Relaxed structures: AgGaTe2

In AgGaTe2, every Te atom was replaced by S or Se. Each began in the structure of AgGaTe2, and the atoms and the lattice relaxed within its symmetry.

AgGaS2 (Ama2), relaxed in PBEsol (GPAW):
{"group": "Ama2", "cell": {"a": 7.915, "b": 7.984, "c": 10.851}, "sites": [["Ag", "4a", 0, 0, 0.9987], ["Ag", "4b", 0.25, 0.2377, 0.7512], ["Ga", "4a", 0, 0, 0.4935], ["Ga", "4b", 0.25, 0.2166, 0.2505], ["S", "4b", 0.25, 0.4743, 0.1234], ["S", "4b", 0.25, 0.4973, 0.6278], ["S", "8c", 0.015, 0.2403, 0.3775]]}

AgGaSe2 (Ama2), relaxed in PBEsol (GPAW):
{"group": "Ama2", "cell": {"a": 8.313, "b": 8.328, "c": 11.433}, "sites": [["Ag", "4a", 0, 0, 0.0021], ["Ag", "4b", 0.25, 0.2428, 0.752], ["Ga", "4a", 0, 0, 0.493], ["Ga", "4b", 0.25, 0.2204, 0.2501], ["Se", "4b", 0.25, 0.4798, 0.1239], ["Se", "4b", 0.25, 0.4978, 0.6264], ["Se", "8c", 0.0126, 0.2446, 0.3763]]}
